Relaxed structures: SnSi5

In SnSi5, every Sn atom was replaced by Ge or Pb. Each began in the structure of SnSi5, and the atoms and the lattice relaxed within its symmetry.

GeSi5 (P2/m), relaxed in PBE (VASP):
{"group": "P2/m", "cell": {"a": 5.508, "b": 3.898, "c": 11.688, "beta": 90.01}, "sites": [["Ge", "2n", 0.3721, 0.5, 0.913], ["Si", "2m", 0.1161, 0, 0.9149], ["Si", "2m", 0.1261, 0, 0.5826], ["Si", "2m", 0.1269, 0, 0.2526], ["Si", "2n", 0.3729, 0.5, 0.2549], ["Si", "2n", 0.3738, 0.5, 0.5819]]}

GeSi5 (P2/m), held on the lattice of SnSi5, relaxed in PBE (VASP):
{"group": "P2/m", "cell": {"a": 5.64, "b": 3.996, "c": 12.027, "beta": 90.21}, "sites": [["Ge", "2n", 0.3718, 0.5, 0.9128], ["Si", "2m", 0.1157, 0, 0.9149], ["Si", "2m", 0.1259, 0, 0.5826], ["Si", "2m", 0.1268, 0, 0.2528], ["Si", "2n", 0.3732, 0.5, 0.255], ["Si", "2n", 0.3743, 0.5, 0.5818]]}
